SrRhP (P63/mmc)

This crystal was modelled from SrPdP (P63/mmc) by replacing Pd by Rh.

r2SCAN: meta-GGA DFT (our DFT code), gave the structure
PBEsol: plane-wave DFT (our DFT code), relaxed for itself

Computing times, on virtual CPUs of a shared AMD EPYC server
Method | k-points | One run
r2SCAN (our DFT code) | 11×11×4 | 31 s on 1 CPU
PBEsol (our DFT code) | 11×11×4 | 27 s on 1 CPU
HSE06 (our DFT code) | 9×9×3 | 39 s on 4 CPUs
HISS+SOC (our DFT code) | 9×9×3 | 2.4 min on 12 CPUs
One run is the wall time to compute the 6-atom cell from scratch, at fixed geometry with those k-points, plus any analysis of its bands, orbitals and charges, which differs between methods.

The formation energy's elemental references include orthorhombic P. The plasma energy is the unscreened one, from the bands' slopes on the Fermi surface, which was sampled on a fine grid of its own, and not on the k-mesh. It is not the plasmon's energy, which is shifted by transitions between bands. Among metals that have been measured, Drude fits to optical data mostly come within 10% of such values for simple and noble metals. They are up to about 40% lower for transition metals and their compounds, and lower still for strongly correlated ones. The mean over directions is a root mean square, and can be far from the value in any one direction: here the values in the basal plane and along c differ by a factor of up to 4.8. The product ρλ of resistivity and mean free path follows from the Fermi surface alone, which was sampled on a fine grid of its own, and not on the k-mesh. It assumes one mean free path λ for all electrons, and gives neither ρ nor λ by itself. The smaller it is, the less resistivity a thin film's or wire's surfaces add. As a guide to real films it is rough: among metals that have been measured, fits to resistivity against thickness match it for some, and are larger for most, at times tenfold. The mean over directions is a harmonic one, and can be far from the value in any one direction: here the values in the basal plane and along c differ more than tenfold.

Formation energy (eV/atom): r2SCAN gives −1.039, PBEsol gives −0.936
Volume per atom (Å³): r2SCAN gives 21.46, PBEsol gives 20.91
Drude plasma energy (mean over directions), in eV: r2SCAN gives 5.66, PBEsol gives 5.51
Resistivity times mean free path, ρλ (mean over directions), in 10⁻¹⁶ Ω m²: r2SCAN gives 9.1, PBEsol gives 9.0

It has no band gap in r2SCAN. It has none in HSE06 or HISS+SOC either.

At 0 K, PBEsol finds an imaginary vibration in a supercell of 192 atoms, which may only come from too few k-points, though PBEsol in the program VASP finds no imaginary vibration at the zone centre.

data_SrRhP
_symmetry_space_group_name_H-M 'P63/mmc'
_symmetry_Int_Tables_number 194
_cell_length_a 4.01
_cell_length_b 4.01
_cell_length_c 9.247
_cell_angle_alpha 90
_cell_angle_beta 90
_cell_angle_gamma 120
loop_
_atom_site_label
_atom_site_fract_x
_atom_site_fract_y
_atom_site_fract_z
P1 0.6667 0.3333 0.25
Sr1 0 0 0
Rh1 0.3333 0.6667 0.25